Relaxed structures: RuCu2

In RuCu2, every Cu atom was replaced by Al, Ir or Pt. Each began in the structure of RuCu2, and the atoms and the lattice relaxed within its symmetry.

RuCu2 (Cmcm), relaxed in r2SCAN+SOC (our DFT code):
{"group": "Cmcm", "cell": {"a": 7.97, "b": 4.432, "c": 4.217}, "sites": [["Cu", "8g", 0.1694, 0.1483, 0.75], ["Ru", "4c", 0, 0.3555, 0.25]]}

RuAl2 (I4/mmm), relaxed in r2SCAN-L (VASP):
{"group": "I4/mmm", "cell": {"a": 3.131, "c": 8.413}, "sites": [["Al", "4e", 0, 0, 0.34], ["Ru", "2a", 0, 0, 0]]}

RuIr2 (Cmcm), relaxed in r2SCAN (our DFT code):
{"group": "Cmcm", "cell": {"a": 8.176, "b": 4.721, "c": 4.346}, "sites": [["Ir", "8g", 0.1663, 0.1673, 0.25], ["Ru", "4c", 0, 0.3336, 0.75]]}

RuIr2 (Cmcm), relaxed in PBEsol (our DFT code):
{"group": "Cmcm", "cell": {"a": 8.143, "b": 4.702, "c": 4.333}, "sites": [["Ir", "8g", 0.1662, 0.1674, 0.25], ["Ru", "4c", 0, 0.3337, 0.75]]}

RuIr2 (Cmcm), relaxed in r2SCAN+SOC (our DFT code):
{"group": "Cmcm", "cell": {"a": 8.177, "b": 4.723, "c": 4.35}, "sites": [["Ir", "8g", 0.1662, 0.1674, 0.25], ["Ru", "4c", 0, 0.3335, 0.75]]}

RuIr2 (Cmcm), relaxed in r2SCAN-L (VASP):
{"group": "Cmcm", "cell": {"a": 8.237, "b": 4.756, "c": 4.382}, "sites": [["Ir", "8g", 0.1661, 0.1675, 0.25], ["Ru", "4c", 0, 0.3338, 0.75]]}

RuPt2 (Cmcm), relaxed in r2SCAN (our DFT code):
{"group": "Cmcm", "cell": {"a": 8.215, "b": 4.728, "c": 4.553}, "sites": [["Pt", "8g", 0.1631, 0.1756, 0.75], ["Ru", "4c", 0, 0.3355, 0.25]]}

RuPt2 (Cmcm), relaxed in PBEsol (our DFT code):
{"group": "Cmcm", "cell": {"a": 8.181, "b": 4.709, "c": 4.516}, "sites": [["Pt", "8g", 0.1635, 0.1739, 0.75], ["Ru", "4c", 0, 0.336, 0.25]]}

RuPt2 (Cmcm), relaxed in r2SCAN+SOC (our DFT code):
{"group": "Cmcm", "cell": {"a": 8.221, "b": 4.731, "c": 4.545}, "sites": [["Pt", "8g", 0.1633, 0.1746, 0.75], ["Ru", "4c", 0, 0.3358, 0.25]]}

RuPt2 (Cmcm), relaxed in r2SCAN-L (VASP):
{"group": "Cmcm", "cell": {"a": 8.288, "b": 4.767, "c": 4.583}, "sites": [["Pt", "8g", 0.1631, 0.1752, 0.75], ["Ru", "4c", 0, 0.3358, 0.25]]}

RuIr2 (Cmcm), held on the lattice of RuCu2, relaxed in r2SCAN (our DFT code):
{"group": "Cmcm", "cell": {"a": 7.972, "b": 4.432, "c": 4.215}, "sites": [["Ir", "8g", 0.1658, 0.1693, 0.75], ["Ru", "4c", 0, 0.3323, 0.25]]}

RuIr2 (Cmcm), held on the lattice of RuCu2, relaxed in PBEsol (our DFT code):
{"group": "Cmcm", "cell": {"a": 7.941, "b": 4.404, "c": 4.197}, "sites": [["Ir", "8g", 0.1657, 0.1695, 0.75], ["Ru", "4c", 0, 0.3322, 0.25]]}

RuIr2 (Cmcm), held on the lattice of RuCu2, relaxed in r2SCAN+SOC (our DFT code):
{"group": "Cmcm", "cell": {"a": 7.97, "b": 4.432, "c": 4.217}, "sites": [["Ir", "8g", 0.1658, 0.1693, 0.75], ["Ru", "4c", 0, 0.3323, 0.25]]}

RuIr2 (Cmcm), held on the lattice of RuCu2, relaxed in r2SCAN-L (VASP):
{"group": "Cmcm", "cell": {"a": 8.016, "b": 4.466, "c": 4.252}, "sites": [["Ir", "8g", 0.1657, 0.1694, 0.75], ["Ru", "4c", 0, 0.3324, 0.25]]}
